Relaxed structures: HfAu4

A uniaxial stress strained HfAu4 along [001]. Positive strain is tensile. The atoms and the rest of the lattice relaxed, so that the only stress is the imposed one.

HfAu4 (I4/m), relaxed in LDA (VASP):
{"group": "I4/m", "cell": {"a": 6.5, "c": 4.02}, "sites": [["Au", "8h", 0.1053, 0.7041, 0.5], ["Hf", "2a", 0, 0, 0]]}

HfAu4 (I4/m), relaxed in r2SCAN+SOC (our DFT code):
{"group": "I4/m", "cell": {"a": 6.606, "c": 4.047}, "sites": [["Au", "8h", 0.1058, 0.7049, 0.5], ["Hf", "2a", 0, 0, 0]]}

HfAu4 (I4/m), relaxed in MS1 (VASP):
{"group": "I4/m", "cell": {"a": 6.549, "c": 4.02}, "sites": [["Au", "8h", 0.106, 0.7043, 0.5], ["Hf", "2a", 0, 0, 0]]}

HfAu4 (I4/m), relaxed in HISS (our DFT code):
{"group": "I4/m", "cell": {"a": 6.595, "c": 4.071}, "sites": [["Au", "8h", 0.1048, 0.7049, 0.5], ["Hf", "2a", 0, 0, 0]]}

HfAu4 (I4/m), -0.5% uniaxial strain along [001], relaxed in r2SCAN (our DFT code):
{"group": "I4/m", "cell": {"a": 6.671, "c": 4.004}, "sites": [["Au", "8h", 0.1059, 0.7051, 0.5], ["Hf", "2a", 0, 0, 0]]}

HfAu4 (I4/m), -0.5% uniaxial strain along [001], relaxed in PBEsol (our DFT code):
{"group": "I4/m", "cell": {"a": 6.571, "c": 4.024}, "sites": [["Au", "8h", 0.1054, 0.7041, 0.5], ["Hf", "2a", 0, 0, 0]]}

HfAu4 (I4/m), -0.5% uniaxial strain along [001], relaxed in r2SCAN+SOC (our DFT code):
{"group": "I4/m", "cell": {"a": 6.623, "c": 4.026}, "sites": [["Au", "8h", 0.1059, 0.7049, 0.5], ["Hf", "2a", 0, 0, 0]]}

HfAu4 (I4/m), +0.5% uniaxial strain along [001], relaxed in r2SCAN (our DFT code):
{"group": "I4/m", "cell": {"a": 6.639, "c": 4.044}, "sites": [["Au", "8h", 0.1057, 0.7052, 0.5], ["Hf", "2a", 0, 0, 0]]}

HfAu4 (I4/m), +0.5% uniaxial strain along [001], relaxed in PBEsol (our DFT code):
{"group": "I4/m", "cell": {"a": 6.54, "c": 4.065}, "sites": [["Au", "8h", 0.1051, 0.7041, 0.5], ["Hf", "2a", 0, 0, 0]]}

HfAu4 (I4/m), +0.5% uniaxial strain along [001], relaxed in r2SCAN+SOC (our DFT code):
{"group": "I4/m", "cell": {"a": 6.591, "c": 4.067}, "sites": [["Au", "8h", 0.1057, 0.7049, 0.5], ["Hf", "2a", 0, 0, 0]]}

HfAu4 (I4/m), +1% uniaxial strain along [001], relaxed in r2SCAN (our DFT code):
{"group": "I4/m", "cell": {"a": 6.623, "c": 4.064}, "sites": [["Au", "8h", 0.1056, 0.7052, 0.5], ["Hf", "2a", 0, 0, 0]]}

HfAu4 (I4/m), +1% uniaxial strain along [001], relaxed in PBEsol (our DFT code):
{"group": "I4/m", "cell": {"a": 6.526, "c": 4.085}, "sites": [["Au", "8h", 0.105, 0.7041, 0.5], ["Hf", "2a", 0, 0, 0]]}

HfAu4 (I4/m), +1% uniaxial strain along [001], relaxed in LDA (VASP):
{"group": "I4/m", "cell": {"a": 6.471, "c": 4.06}, "sites": [["Au", "8h", 0.1051, 0.7042, 0.5], ["Hf", "2a", 0, 0, 0]]}

HfAu4 (I4/m), +1% uniaxial strain along [001], relaxed in r2SCAN+SOC (our DFT code):
{"group": "I4/m", "cell": {"a": 6.576, "c": 4.087}, "sites": [["Au", "8h", 0.1056, 0.705, 0.5], ["Hf", "2a", 0, 0, 0]]}

HfAu4 (I4/m), +1% uniaxial strain along [001], relaxed in MS1 (VASP):
{"group": "I4/m", "cell": {"a": 6.521, "c": 4.06}, "sites": [["Au", "8h", 0.1057, 0.7044, 0.5], ["Hf", "2a", 0, 0, 0]]}

HfAu4 (I4/m), +1% uniaxial strain along [001], relaxed in HSE06 (our DFT code):
{"group": "I4/m", "cell": {"a": 6.587, "c": 4.106}, "sites": [["Au", "8h", 0.105, 0.7049, 0.5], ["Hf", "2a", 0, 0, 0]]}

HfAu4 (I4/m), +1% uniaxial strain along [001], relaxed in HISS (our DFT code):
{"group": "I4/m", "cell": {"a": 6.565, "c": 4.112}, "sites": [["Au", "8h", 0.1046, 0.7049, 0.5], ["Hf", "2a", 0, 0, 0]]}

HfAu4 (I4/m), +1% uniaxial strain along [001], other dimensions held, relaxed in r2SCAN (our DFT code):
{"group": "I4/m", "cell": {"a": 6.656, "c": 4.064}, "sites": [["Au", "8h", 0.1058, 0.7056, 0.5], ["Hf", "2a", 0, 0, 0]]}

HfAu4 (I4/m), +1% uniaxial strain along [001], other dimensions held, relaxed in PBEsol (our DFT code):
{"group": "I4/m", "cell": {"a": 6.555, "c": 4.085}, "sites": [["Au", "8h", 0.1052, 0.7044, 0.5], ["Hf", "2a", 0, 0, 0]]}

HfAu4 (I4/m), +1% uniaxial strain along [001], other dimensions held, relaxed in r2SCAN+SOC (our DFT code):
{"group": "I4/m", "cell": {"a": 6.607, "c": 4.087}, "sites": [["Au", "8h", 0.1058, 0.7053, 0.5], ["Hf", "2a", 0, 0, 0]]}
